Computed properties of Li4SnSiS6 (P1)

This crystal was built from Cu2SiS3 (Cc) by replacing Cu by Li, then replacing 50% of the Si by Sn in an ordered pattern.

How was it computed?
HSE06: hybrid DFT (VASP), gave the structure
r2SCAN: meta-GGA DFT (VASP), relaxed for itself
SevenNet-0: machine-learned potential, relaxed for itself

Computing times, on virtual CPUs of a shared Intel Xeon server
Method | k-points | One run
HSE06 (VASP) | 3×3×3 | not given
r2SCAN (VASP) | 5×5×5 | not given
rSCAN (VASP) | 5×5×5 | not given
TASK (GPAW) | 5×5×5 | 4.7 min on 6 CPUs
B3LYP (VASP) | 3×3×3 | not given
SevenNet-0 | n/a | under 1 s on 1 CPU
One run is the wall time to compute the 12-atom cell from scratch, at fixed geometry with those k-points, plus any analysis of its bands, orbitals and charges, which differs between methods. Semilocal runs correct the energies, forces and stresses of HSE06 (VASP) for a coarse k-mesh, and a single run's time leaves them out.

The formation energy's elemental references include the S8 molecule. The HSE06 k-mesh is coarse, which can put its gap about 0.05 eV off.

Where are the atoms?
data_Li4SnSiS6
_symmetry_space_group_name_H-M 'P1'
_symmetry_Int_Tables_number 1
_cell_length_a 6.487
_cell_length_b 6.681
_cell_length_c 6.837
_cell_angle_alpha 60.88
_cell_angle_beta 82.33
_cell_angle_gamma 74.52
loop_
_atom_site_label
_atom_site_fract_x
_atom_site_fract_y
_atom_site_fract_z
Sn1 0.9749 0.4551 0.1613
Si1 0.4793 0.6039 0.8277
S1 0.8805 0.8172 0.1617
S2 0.3949 0.9201 0.8398
S3 0.3798 0.6108 0.5467
S4 0.8775 0.1423 0.4829
S5 0.8289 0.4758 0.8348
S6 0.3681 0.3265 0.1305
Li1 0.0102 0.0851 0.8179
Li2 0.4985 0.8964 0.1828
Li3 0.502 0.2481 0.5147
Li4 0.0005 0.7671 0.4994

What is known of its stability?
At 0 K, SevenNet-0 finds no imaginary vibration at the zone centre.

What does the calculation predict?
Property | HSE06 | r2SCAN | SevenNet-0
Band gap (eV) | 3.63 | 2.89 | n/a
Formation energy (eV/atom) | −1.067 | −1.145 | −0.981
Volume per atom (Å³) | 20.79 | 20.75 | 21.44
Bulk modulus (GPa) | n/a | n/a | 27
Harmonic-mean electron mass (m_e) | n/a | 0.645 | n/a

In HSE06 the gap is nearly direct; the conduction edge is mainly S p and Sn s.